Relaxed structures: La6IrP2Se3

In La6IrP2Se3, one Se atom in 9 (site 2 of 2) was replaced by Cl or Te. All runs used one cell of 36 atoms, in which the atoms and the lattice relaxed.

La6IrP2Se3 (P-1), relaxed in SG4 (VASP):
{"group": "P-1", "cell": {"a": 4.195, "b": 8.553, "c": 9.458, "alpha": 103.57, "beta": 102.8, "gamma": 90.02}, "sites": [["Ir", "1a", 0, 0, 0], ["La", "2i", 0.1601, 0.0906, 0.32], ["La", "2i", 0.1708, 0.5763, 0.3414], ["La", "2i", 0.4979, 0.7609, 0.995], ["P", "2i", 0.334, 0.6644, 0.6682], ["Se", "1c", 0, 0.5, 0], ["Se", "2i", 0.3306, 0.1664, 0.6612]]}

La6IrP2Se3 (P-1), relaxed in HSE06 (our DFT code):
{"group": "P-1", "cell": {"a": 4.253, "b": 8.699, "c": 9.568, "alpha": 103.75, "beta": 102.83, "gamma": 90.07}, "sites": [["Ir", "1a", 0, 0, 0], ["La", "2i", 0.1579, 0.0909, 0.3159], ["La", "2i", 0.171, 0.5754, 0.3422], ["La", "2i", 0.4993, 0.7613, 0.9947], ["P", "2i", 0.3345, 0.6637, 0.6681], ["Se", "1c", 0, 0.5, 0], ["Se", "2i", 0.33, 0.1665, 0.6606]]}

Cl substituting for Se (site 2 of 2) in La6IrP2Se3 (P-1), 1 in 9, relaxed in r2SCAN (our DFT code):
36
Lattice="2.1314 -4.2535 -8.4659 -9.3641 -6.3866 0.0171 -9.3644 6.387 0.0103" pbc="T T T"
Ir -7.25 -2.128 -8.451
Ir -7.251 -6.379 -8.444
La -4.453 -6.384 -7.689
La -13.932 -4.254 -7.696
La -4.448 -2.123 -7.689
Cl -10.779 -4.254 -7.032
Se -1.4 -2.103 -7.049
Se -10.765 -0.02 -7.04
La -7.645 -4.255 -6.458
La -7.696 -8.503 -6.427
La -7.694 -0.019 -6.436
P -4.837 -4.254 -5.614
P -14.196 -2.132 -5.6
P -4.83 0.006 -5.615
La -1.969 -4.258 -4.874
La -11.347 -6.413 -4.808
La -11.35 -2.094 -4.818
Se -8.307 -6.369 -4.229
Se -8.308 -2.138 -4.228
Se -8.295 2.127 -4.22
La -5.259 -2.128 -3.584
La -14.627 0.006 -3.575
La -5.26 2.128 -3.584
P -11.75 -4.251 -2.833
P -2.389 -2.127 -2.842
P -11.763 0 -2.827
La -8.896 -4.246 -2.009
La -8.907 0.008 -1.975
La -8.893 4.256 -2.012
Se -5.82 -4.268 -1.386
Se -15.18 -2.114 -1.373
Se -5.827 0 -1.399
La -12.114 -2.158 -0.778
La -2.766 0 -0.754
La -12.12 2.161 -0.792
Ir -18.722 0.001 0.028

Cl substituting for Se (site 2 of 2) in La6IrP2Se3 (P-1), 1 in 9, relaxed in PBEsol (our DFT code):
36
Lattice="2.0747 -4.1921 -8.3155 -9.2347 -6.2921 -0.0146 -9.2343 6.2915 -0.0181" pbc="T T T"
Ir -7.18 -6.281 -8.323
Ir -16.387 -4.193 -8.346
Ir -7.18 -2.103 -8.328
La -4.385 -6.289 -7.572
La -13.695 -4.193 -7.6
La -4.383 -2.094 -7.57
Cl -10.646 -4.193 -6.951
Se -10.631 -0.018 -6.958
Se -1.397 -2.076 -6.937
La -7.609 -8.38 -6.34
La -7.571 -4.193 -6.35
La -7.608 -0.013 -6.343
P -14.017 -2.101 -5.557
P -4.793 -4.192 -5.538
P -4.781 0.007 -5.539
La -11.196 -6.309 -4.781
La -1.953 -4.195 -4.806
La -11.197 -2.077 -4.791
Se -8.204 -6.28 -4.179
Se -8.204 -2.105 -4.179
Se -8.195 2.096 -4.175
La -14.441 0.001 -3.553
La -5.204 -2.095 -3.533
La -5.204 2.098 -3.533
P -11.597 -4.19 -2.815
P -2.364 -2.096 -2.798
P -11.607 -0.005 -2.816
La -8.78 -4.186 -2.002
La -8.788 0.003 -1.99
La -8.778 4.191 -2.008
Se -5.752 -4.204 -1.384
Se -14.986 -2.088 -1.4
Se -5.758 0 -1.393
La -11.989 -2.119 -0.802
La -2.769 0 -0.755
La -11.99 2.119 -0.814

Cl substituting for Se (site 2 of 2) in La6IrP2Se3 (P-1), 1 in 9, relaxed in SG4 (VASP):
36
Lattice="2.0703 -4.183 -8.2964 -9.2168 -6.2789 -0.0148 -9.2163 6.2781 -0.0186" pbc="T T T"
Ir -7.165 -6.268 -8.305
Ir -16.357 -4.184 -8.327
Ir -7.165 -2.098 -8.31
La -4.372 -6.275 -7.553
La -13.663 -4.185 -7.581
La -4.371 -2.09 -7.553
Cl -10.626 -4.184 -6.938
Se -1.394 -2.072 -6.922
Se -10.61 -0.018 -6.943
La -7.595 -8.364 -6.32
La -7.556 -4.184 -6.332
La -7.594 -0.011 -6.324
P -4.783 -4.183 -5.526
P -13.99 -2.097 -5.545
P -4.771 0.007 -5.527
La -11.174 -6.297 -4.77
La -1.949 -4.186 -4.796
La -11.176 -2.073 -4.78
Se -8.188 -6.266 -4.169
Se -8.188 -2.101 -4.17
Se -8.179 2.092 -4.166
La -5.195 -2.091 -3.524
La -14.413 0.001 -3.545
La -5.195 2.093 -3.524
P -11.575 -4.182 -2.808
P -2.36 -2.092 -2.791
P -11.584 -0.005 -2.81
La -8.762 -4.179 -2.002
La -8.769 0.003 -1.992
La -8.76 4.184 -2.008
Se -5.742 -4.194 -1.38
Se -14.957 -2.084 -1.397
Se -5.749 0 -1.389
La -11.97 -2.115 -0.803
La -2.772 -0.001 -0.753
La -11.971 2.115 -0.815

Cl substituting for Se (site 2 of 2) in La6IrP2Se3 (P-1), 1 in 9, relaxed in HSE06 (our DFT code):
36
Lattice="2.1255 -4.2368 -8.4402 -9.3302 -6.3636 0.02 -9.3309 6.3647 0.0108" pbc="T T T"
Ir -7.22 -6.362 -8.418
Ir -7.219 -2.112 -8.425
La -4.433 -6.36 -7.656
La -13.891 -4.236 -7.667
La -4.425 -2.114 -7.655
Cl -10.738 -4.238 -7.005
Se -1.391 -2.093 -7.029
Se -10.723 -0.02 -7.016
La -7.666 -8.479 -6.389
La -7.605 -4.238 -6.44
La -7.664 -0.016 -6.403
P -4.818 -4.238 -5.595
P -14.146 -2.124 -5.578
P -4.812 0.008 -5.597
La -1.965 -4.242 -4.856
La -11.31 -6.398 -4.783
La -11.313 -2.077 -4.794
Se -8.275 -6.344 -4.22
Se -8.278 -2.13 -4.216
Se -8.264 2.12 -4.204
La -5.234 -2.12 -3.572
La -14.569 0.011 -3.562
La -5.236 2.119 -3.571
P -11.705 -4.235 -2.824
P -2.378 -2.12 -2.833
P -11.719 0.002 -2.812
La -8.862 -4.232 -2.019
La -8.877 0.01 -1.969
La -8.859 4.248 -2.018
Se -5.801 -4.252 -1.378
Se -15.126 -2.105 -1.364
Se -5.813 0 -1.393
La -12.07 -2.157 -0.784
La -2.766 -0.001 -0.759
La -12.08 2.162 -0.801
Ir -9.324 -6.361 0.019

Te substituting for Se (site 2 of 2) in La6IrP2Se3 (P-1), 1 in 9, relaxed in r2SCAN (our DFT code):
36
Lattice="2.1487 -4.2766 -8.5057 -9.3996 -6.423 0.0281 -9.3985 6.4214 0.021" pbc="T T T"
La -4.477 -6.427 -7.72
La -14.001 -4.277 -7.719
La -4.471 -2.131 -7.724
Te -10.826 -4.277 -7.07
Se -1.397 -2.147 -7.081
Se -10.8 0.01 -7.049
La -7.637 -4.284 -6.463
La -7.72 -0.015 -6.455
La -7.72 -8.557 -6.447
P -4.82 -4.28 -5.623
P -14.264 -2.134 -5.595
P -4.865 -0.005 -5.627
La -1.962 -4.279 -4.881
La -11.389 -6.475 -4.817
La -11.39 -2.082 -4.808
Se -8.32 -6.42 -4.228
Se -8.322 -2.136 -4.227
Se -8.318 2.139 -4.229
La -5.276 -2.141 -3.594
La -14.671 0.007 -3.564
La -5.275 2.137 -3.599
P -2.398 -2.142 -2.851
P -11.798 -4.297 -2.841
P -11.797 0.024 -2.806
La -8.933 -4.272 -2.014
La -8.932 0.01 -1.979
La -8.924 4.282 -2.008
Se -5.859 -4.275 -1.404
Se -15.251 -2.143 -1.383
Se -5.855 -0.001 -1.402
La -12.142 -2.197 -0.778
La -2.781 -0.002 -0.757
La -12.148 2.198 -0.773
Ir -9.379 -2.155 0.021
Ir -0.024 0 -0.007
Ir -9.374 2.152 0.022

Te substituting for Se (site 2 of 2) in La6IrP2Se3 (P-1), 1 in 9, relaxed in PBEsol (our DFT code):
36
Lattice="2.0973 -4.2134 -8.3572 -9.278 -6.3248 0 -9.2769 6.3232 -0.0037" pbc="T T T"
La -4.4 -6.328 -7.6
La -13.799 -4.214 -7.624
La -4.397 -2.101 -7.604
Te -10.693 -4.214 -6.979
Se -1.391 -2.116 -6.97
Se -10.673 0.009 -6.96
La -7.637 -8.424 -6.36
La -7.555 -4.217 -6.362
La -7.637 -0.012 -6.363
P -4.816 -0.003 -5.553
P -4.769 -4.215 -5.547
P -14.093 -2.103 -5.548
La -11.249 -6.382 -4.778
La -1.942 -4.213 -4.811
La -11.251 -2.05 -4.764
Se -8.225 -6.323 -4.18
Se -8.227 -2.106 -4.179
Se -8.22 2.106 -4.182
La -5.222 -2.109 -3.542
La -14.496 0.007 -3.539
La -5.222 2.104 -3.547
P -11.651 -4.238 -2.826
P -2.374 -2.11 -2.804
P -11.654 0.025 -2.783
La -8.824 -4.21 -2.006
La -8.824 0.006 -1.983
La -8.815 4.212 -2
Se -5.791 -4.213 -1.393
Se -15.063 -2.109 -1.399
Se -5.794 -0.002 -1.395
La -12.028 -2.166 -0.806
La -2.793 -0.003 -0.759
La -12.033 2.166 -0.794
Ir -9.261 -2.119 -0.006
Ir -0.029 0 -0.008
Ir -9.257 2.117 -0.003

Te substituting for Se (site 2 of 2) in La6IrP2Se3 (P-1), 1 in 9, relaxed in SG4 (VASP):
36
Lattice="2.0936 -4.2039 -8.3377 -9.2577 -6.3107 0.001 -9.2565 6.3089 -0.0027" pbc="T T T"
La -4.387 -6.314 -7.58
La -13.763 -4.204 -7.603
La -4.384 -2.096 -7.584
Te -10.667 -4.205 -6.962
Se -1.387 -2.111 -6.955
Se -10.649 0.009 -6.943
La -7.621 -8.406 -6.338
La -7.539 -4.207 -6.339
La -7.621 -0.011 -6.341
P -4.758 -4.205 -5.533
P -14.062 -2.099 -5.534
P -4.805 -0.003 -5.539
La -11.223 -6.368 -4.767
La -1.937 -4.204 -4.799
La -11.226 -2.047 -4.752
Se -8.206 -6.309 -4.17
Se -8.209 -2.101 -4.169
Se -8.201 2.101 -4.17
La -5.21 -2.104 -3.533
La -14.464 0.007 -3.528
La -5.209 2.1 -3.537
P -11.624 -4.229 -2.82
P -2.368 -2.105 -2.798
P -11.628 0.025 -2.774
La -8.802 -4.202 -2.007
La -8.802 0.006 -1.983
La -8.794 4.203 -2.001
Se -5.778 -4.204 -1.387
Se -15.03 -2.104 -1.392
Se -5.783 -0.002 -1.391
La -12.004 -2.161 -0.805
La -2.792 -0.003 -0.759
La -12.01 2.162 -0.792
Ir -9.242 -2.114 -0.004
Ir -0.033 0 -0.009
Ir -9.238 2.112 -0.002

Te substituting for Se (site 2 of 2) in La6IrP2Se3 (P-1), 1 in 9, relaxed in HSE06 (our DFT code):
36
Lattice="2.1395 -4.2597 -8.4739 -9.3648 -6.4007 0.0283 -9.3633 6.3985 0.0186" pbc="T T T"
La -4.459 -6.404 -7.684
La -13.947 -4.261 -7.684
La -4.455 -2.122 -7.688
Se -1.392 -2.139 -7.057
Te -10.783 -4.262 -7.048
Se -10.759 0.011 -7.026
La -7.692 -8.53 -6.413
La -7.609 -4.271 -6.432
La -7.691 -0.015 -6.422
P -4.804 -4.265 -5.602
P -14.212 -2.128 -5.575
P -4.848 -0.003 -5.607
La -1.959 -4.263 -4.861
La -11.351 -6.45 -4.801
La -11.352 -2.076 -4.792
Se -8.289 -6.397 -4.214
Se -8.291 -2.128 -4.213
Se -8.287 2.132 -4.214
La -5.251 -2.134 -3.581
La -14.611 0.008 -3.553
La -5.25 2.13 -3.586
P -11.753 -4.282 -2.834
P -2.388 -2.132 -2.843
P -11.752 0.024 -2.798
La -8.9 -4.255 -2.017
La -8.9 0.012 -1.981
La -8.891 4.272 -2.012
Se -5.839 -4.26 -1.396
Se -15.197 -2.135 -1.376
Se -5.838 0 -1.396
La -12.101 -2.189 -0.784
La -2.776 -0.001 -0.764
La -12.106 2.19 -0.779
Ir -9.345 -2.15 0.02
Ir -0.024 0.001 -0.007
Ir -9.34 2.146 0.02
